Monoclinic Hg2ZnCd7S4Se6 from first principles

This crystal was modelled from HgZn4S2Se3 (R3m; itself made from ZnSe by substitution) by replacing 87.5% of the Zn by Cd in an ordered pattern.

How was it computed?
r2SCAN: meta-GGA DFT (VASP), gave the structure
HSE06: hybrid DFT (VASP), at the r2SCAN geometry

Computing times, on virtual CPUs of a shared Intel Xeon server
Method | k-points | One run
r2SCAN (VASP) | 5×3×5 | 8.8 min on 16 CPUs
HSE06 (VASP) | 3×2×3 | 25 min on 16 CPUs
One run is the wall time to compute the 20-atom cell from scratch, at fixed geometry with those k-points, plus any analysis of its bands, orbitals and charges, which differs between methods.

Spin-orbit coupling is left out of the properties listed below, though the crystal holds Hg. The formation energy's elemental references include the S8 molecule.

What does the calculation predict?
Property | Method and value
Band gap (eV) | r2SCAN gives 0.64, HSE06 gives 1.20
Formation energy (eV/atom) | r2SCAN gives −0.655
Volume per atom (Å³) | r2SCAN gives 26.98
Harmonic-mean electron mass (m_e) | r2SCAN gives 0.081

In r2SCAN the gap is direct in this ordered cell; the valence edge is mainly Se p; the conduction edge is mainly Hg s, Cd s and S s. PBEsol in the program VASP disagrees on the band gap, giving 0.19 eV.

What is known of its stability?
At 0 K, the machine-learned potential PET-OMAD-S finds no imaginary vibration in a supercell of 40 atoms.

Where are the atoms?
The crystal is monoclinic (Cm). Its primitive cell in POSCAR format:
Hg2ZnCd7S4Se6
1.0
0 -4.241 0
-0.0016 0 7.3525
-17.303 2.1205 -1.2217
S Cd Zn Se Hg
4 7 1 6 2
Direct
0.3713 0.1254 0.7427
0.8705 0.6214 0.7409
0.7771 0.926 0.5542
0.2723 0.4238 0.5446
0.0007 0.9979 0.0013
0.4987 0.5003 0.9974
0.2978 0.1025 0.5956
0.7967 0.5959 0.5933
0.7037 0.9043 0.4073
0.1033 0.6971 0.2067
0.6052 0.2044 0.2104
0.2047 0.4032 0.4095
0.9724 0.3214 0.9448
0.4717 0.8249 0.9434
0.1798 0.7101 0.3595
0.6819 0.2454 0.3639
0.0774 0.0255 0.1549
0.5752 0.5235 0.1503
0.8955 0.2983 0.7911
0.3941 0.7986 0.7882